Relaxed structures: NaLi2O9

In NaLi2O9, every O atom was replaced by S or Se. Each began in the structure of NaLi2O9, and the atoms and the lattice relaxed within its symmetry.

NaLi2O9 (Imm2), relaxed in SCAN+rVV10 (VASP):
{"group": "Imm2", "cell": {"a": 5.044, "b": 8.502, "c": 5.565}, "sites": [["Li", "4d", 0, 0.3353, 0.9945], ["Na", "2a", 0, 0, 0.9928], ["O", "2a", 0, 0, 0.4846], ["O", "4c", 0.2238, 0, 0.6217], ["O", "4d", 0, 0.3134, 0.5147], ["O", "8e", 0.2198, 0.3107, 0.6549]]}

NaLi2O9 (Imm2), relaxed in HSEsol (our DFT code):
{"group": "Imm2", "cell": {"a": 5.017, "b": 8.535, "c": 5.667}, "sites": [["Li", "4d", 0, 0.3366, 0.9962], ["Na", "2a", 0, 0, 0.9951], ["O", "2a", 0, 0, 0.4911], ["O", "4c", 0.2179, 0, 0.6202], ["O", "4d", 0, 0.3063, 0.519], ["O", "8e", 0.2147, 0.3066, 0.6504]]}

NaLi2O9 (Imm2), relaxed in LDA (SIESTA):
{"group": "Imm2", "cell": {"a": 4.997, "b": 8.447, "c": 5.506}, "sites": [["Li", "4d", 0, 0.3363, 0.9904], ["Na", "2a", 0, 0, 0.9974], ["O", "2a", 0, 0, 0.4852], ["O", "4c", 0.2245, 0, 0.6226], ["O", "4d", 0, 0.3082, 0.5145], ["O", "8e", 0.2206, 0.3067, 0.6552]]}

NaLi2S9 (Imm2), unstable to distortion according to a learned potential, relaxed in PBEsol (our DFT code):
{"group": "Imm2", "cell": {"a": 6.625, "b": 10.15, "c": 7.053}, "sites": [["Li", "4d", 0, 0.3349, 0.9775], ["Na", "2a", 0, 0, 0.9698], ["S", "2a", 0, 0, 0.4786], ["S", "4c", 0.2484, 0, 0.642], ["S", "4d", 0, 0.3268, 0.4997], ["S", "8e", 0.243, 0.3223, 0.668]]}

NaLi2S9 (Imm2), unstable to distortion according to a learned potential, relaxed in HSE06 (our DFT code):
{"group": "Imm2", "cell": {"a": 6.688, "b": 10.356, "c": 7.312}, "sites": [["Li", "4d", 0, 0.336, 0.9818], ["Na", "2a", 0, 0, 0.969], ["S", "2a", 0, 0, 0.4843], ["S", "4c", 0.2438, 0, 0.6401], ["S", "4d", 0, 0.3249, 0.5043], ["S", "8e", 0.2394, 0.3223, 0.6633]]}

NaLi2S9 (Imm2), unstable to distortion according to a learned potential, relaxed in HSEsol (our DFT code):
{"group": "Imm2", "cell": {"a": 6.631, "b": 10.107, "c": 7.105}, "sites": [["Li", "4d", 0, 0.3355, 0.9787], ["Na", "2a", 0, 0, 0.9695], ["S", "2a", 0, 0, 0.4813], ["S", "4c", 0.2449, 0, 0.6418], ["S", "4d", 0, 0.3273, 0.5014], ["S", "8e", 0.2399, 0.3234, 0.666]]}

NaLi2S9 (Imm2), unstable to distortion according to a learned potential, relaxed in LDA (SIESTA):
{"group": "Imm2", "cell": {"a": 6.6, "b": 9.773, "c": 6.88}, "sites": [["Li", "4d", 0, 0.3349, 0.9746], ["Na", "2a", 0, 0, 0.97], ["S", "2a", 0, 0, 0.4746], ["S", "4c", 0.2499, 0, 0.6486], ["S", "4d", 0, 0.33, 0.4919], ["S", "8e", 0.2443, 0.3239, 0.6709]]}

NaLi2Se9 (Imm2), relaxed in PBEsol (our DFT code):
{"group": "Imm2", "cell": {"a": 7.176, "b": 10.197, "c": 7.365}, "sites": [["Li", "4d", 0, 0.3343, 0.0283], ["Na", "2a", 0, 0, 0.0333], ["Se", "2a", 0, 0, 0.5366], ["Se", "4c", 0.2408, 0.5, 0.8435], ["Se", "4d", 0, 0.3323, 0.5209], ["Se", "8e", 0.2482, 0.1774, 0.8216]]}

NaLi2Se9 (Imm2), relaxed in HSE06 (our DFT code):
{"group": "Imm2", "cell": {"a": 7.217, "b": 10.685, "c": 7.599}, "sites": [["Li", "4d", 0, 0.3348, 0.9768], ["Na", "2a", 0, 0, 0.9676], ["Se", "2a", 0, 0, 0.4708], ["Se", "4c", 0.2451, 0.5, 0.1505], ["Se", "4d", 0, 0.331, 0.4875], ["Se", "8e", 0.2488, 0.3244, 0.6726]]}

NaLi2Se9 (Imm2), relaxed in HSEsol (our DFT code):
{"group": "Imm2", "cell": {"a": 7.177, "b": 10.217, "c": 7.422}, "sites": [["Li", "4d", 0, 0.3343, 0.0266], ["Na", "2a", 0, 0, 0.031], ["Se", "2a", 0, 0, 0.5325], ["Se", "4c", 0.2461, 0.5, 0.8447], ["Se", "4d", 0, 0.3314, 0.5185], ["Se", "8e", 0.2477, 0.3237, 0.3246]]}

NaLi2Se9 (Imm2), relaxed in LDA (SIESTA):
{"group": "Imm2", "cell": {"a": 7.249, "b": 10.009, "c": 7.318}, "sites": [["Li", "4d", 0, 0.3352, 0.0315], ["Na", "2a", 0, 0, 0.0342], ["Se", "2a", 0, 0, 0.542], ["Se", "4c", 0.2373, 0.5, 0.8368], ["Se", "4d", 0, 0.3338, 0.5284], ["Se", "8e", 0.2452, 0.1765, 0.8179]]}
